Hf4Ni3Zn (P4/mmm)

Hf4Ni3Zn was built from Hf4Fe3Zn (P4/mmm) by replacing Fe by Ni.

The geometry is from r2SCAN (our DFT code, 500 eV cutoff) under symmetry constraints. Values from the hybrid HSE06 (our DFT code) and PBEsol (our DFT code) follow a separate relaxation.

Computing times, on virtual CPUs of a shared Intel Xeon server
Method | k-points | One run
r2SCAN (our DFT code) | 11×11×3 | 1.8 min on 1 CPU
PBEsol (our DFT code) | 11×11×3 | 80 s on 1 CPU
mBEEF (VASP) | 11×11×3 | not given
r2SCAN+rVV10 (our DFT code) | 11×11×3 | 80 s on 1 CPU
HSE06 (our DFT code) | 9×9×3 | 74 s on 8 CPUs
HSE03+SOC (our DFT code) | 9×9×3 | 4.6 min on 16 CPUs
One run is the wall time to compute the 8-atom cell from scratch, at fixed geometry with those k-points, plus any analysis of its bands, orbitals and charges, which differs between methods.

A machine-learned potential finds that this structure, once disturbed, distorts and gains at least 74 meV per atom. The properties listed below are for a state with no moment on Ni. HSE06 tends to make a metal's bands too wide and its moments too large, so a GGA is often nearer to measurement. The density of states is a broadened average over interpolated bands, and can be 20% or more from the value at the Fermi level itself.

The crystal is tetragonal, P4/mmm (No. 123), with a = 3.181 Å, c = 12.845 Å. Its sites are Ni 1c (1/2, 1/2, 0), 2h (1/2, 1/2, 0.2478); Zn 1d (1/2, 1/2, 1/2); Hf 2g (0, 0, 0.1216), 2g (0, 0, 0.3654).

Property | Method and value
Formation energy (eV/atom) | r2SCAN gives −0.338, HSE06 gives −0.289, PBEsol gives −0.360
Volume per atom (Å³) | r2SCAN gives 16.25, HSE06 gives 16.48, PBEsol gives 15.94
Bulk modulus (GPa) | r2SCAN gives 150, PBEsol gives 152
Density of states at E_F (states/eV per atom) | r2SCAN gives 0.68, HSE06 gives 0.52, PBEsol gives 0.77
Shear modulus (GPa) | r2SCAN gives 48, PBEsol gives 46

It has no band gap in r2SCAN, and the states at the Fermi level are mainly Hf d and Ni d. It has none in HSE06 or HSE03+SOC either. The machine-learned potential SevenNet-l3i5 disagrees on the shear modulus, giving 28 GPa.

At 0 K, PBEsol finds no imaginary vibration at the zone centre, though the machine-learned potential SevenNet-l3i5 finds it unstable, with imaginary vibration in a supercell of 32 atoms (down to 93i cm⁻¹).